Trigonal CaMgPt3O8 from first principles

This crystal was derived from Ca2Pt3O8 (R-3m) by replacing 50% of the Ca by Ba in an ordered pattern, then replacing Ba by Mg.

VASP relaxed the cell in LDA, with PBE PAW potentials (O, Mg, Ca_sv, Pt), a 520 eV cutoff, Gaussian smearing of 0.02 eV. That geometry also served for the hybrid HSE06@PBE (GPAW). A copy was also relaxed with the machine-learned potential SevenNet-0.

Computing times, on virtual CPUs of a shared server
Method | k-points | One run
LDA (VASP) | 5×5×5 | not given
HSE06@PBE (GPAW) | 3×3×3 | 5.6 min on 4 CPUs
SevenNet-0 | n/a | under 1 s on 1 CPU
One run is the wall time to compute the 13-atom cell from scratch, at fixed geometry with those k-points, plus any analysis of its bands, orbitals and charges, which differs between methods.

The HSE06@PBE k-mesh misses a band edge, which was reached by a step of 0.25 eV along the LDA bands. Spin-orbit coupling is left out of the properties listed below, though the crystal holds Pt. In LDA, the conduction edge lies off the points of symmetry and was only roughly located, which at times puts the electron mass 10% or more off.

data_CaMgPt3O8
_symmetry_space_group_name_H-M 'R3m'
_symmetry_Int_Tables_number 160
_cell_length_a 6.112
_cell_length_b 6.112
_cell_length_c 14.549
_cell_angle_alpha 90
_cell_angle_beta 90
_cell_angle_gamma 120
loop_
_atom_site_label
_atom_site_fract_x
_atom_site_fract_y
_atom_site_fract_z
O1 0 0 0.6001
O2 0 0 0.3978
O3 0.3139 0.1569 0.2584
O4 0.3786 0.1893 0.0763
Mg1 0 0 0.8551
Ca1 0 0 0.1447
Pt1 0.1675 0.3349 0.3327

Ca has 6 O at 2.24 to 2.35 Å; Mg has 6 O at 2.13 to 2.23 Å; Pt has 6 O at 2.00 to 2.03 Å.

Property | Method and value
Band gap (eV) | LDA gives 1.36, HSE06@PBE gives 3.25
Formation energy (eV/atom) | LDA gives −1.641, SevenNet-0 gives −1.269
Volume per atom (Å³) | LDA gives 12.07, SevenNet-0 gives 12.97
Bulk modulus (GPa) | SevenNet-0 gives 117
Harmonic-mean electron mass (m_e) | LDA gives 0.975

In LDA the gap is direct; the valence edge is mainly Pt d and O p; the conduction edge is mainly Pt d and O p.

At 0 K, SevenNet-0 finds no imaginary vibration at the zone centre.